Relaxed structures: BaFI

Superlattices of BaFI and BaFBr were built with (100) interfaces. Each has n planes of I and then n of Br, and n was varied. Each stands free: its atoms and lattice relaxed, so the two kinds of layer share one in-plane lattice. The two pure crystals are given unstrained, in the same structure.

Ba2F2IBr (P4mm), 1 + 1 superlattice, relaxed in PBEsol (GPAW):
{"group": "P4mm", "cell": {"a": 4.52, "c": 7.843}, "sites": [["Ba", "1a", 0, 0, 0.1698], ["Ba", "1b", 0.5, 0.5, 0.8126], ["Br", "1a", 0, 0, 0.6648], ["F", "2c", 0, 0.5, 0.9962], ["I", "1b", 0.5, 0.5, 0.3605]]}

Ba2F2IBr (P21/m), 2 + 2 superlattice, relaxed in PBEsol (GPAW):
{"group": "P2_1/m", "cell": {"a": 7.656, "b": 4.544, "c": 9.118, "beta": 90.4}, "sites": [["Ba", "2e", 0.1739, 0.25, 0.8695], ["Ba", "2e", 0.1895, 0.25, 0.3835], ["Br", "2e", 0.3444, 0.75, 0.6241], ["F", "2e", 0.0027, 0.25, 0.1284], ["F", "2e", 0.0032, 0.75, 0.3783], ["I", "2e", 0.3574, 0.75, 0.1282]]}
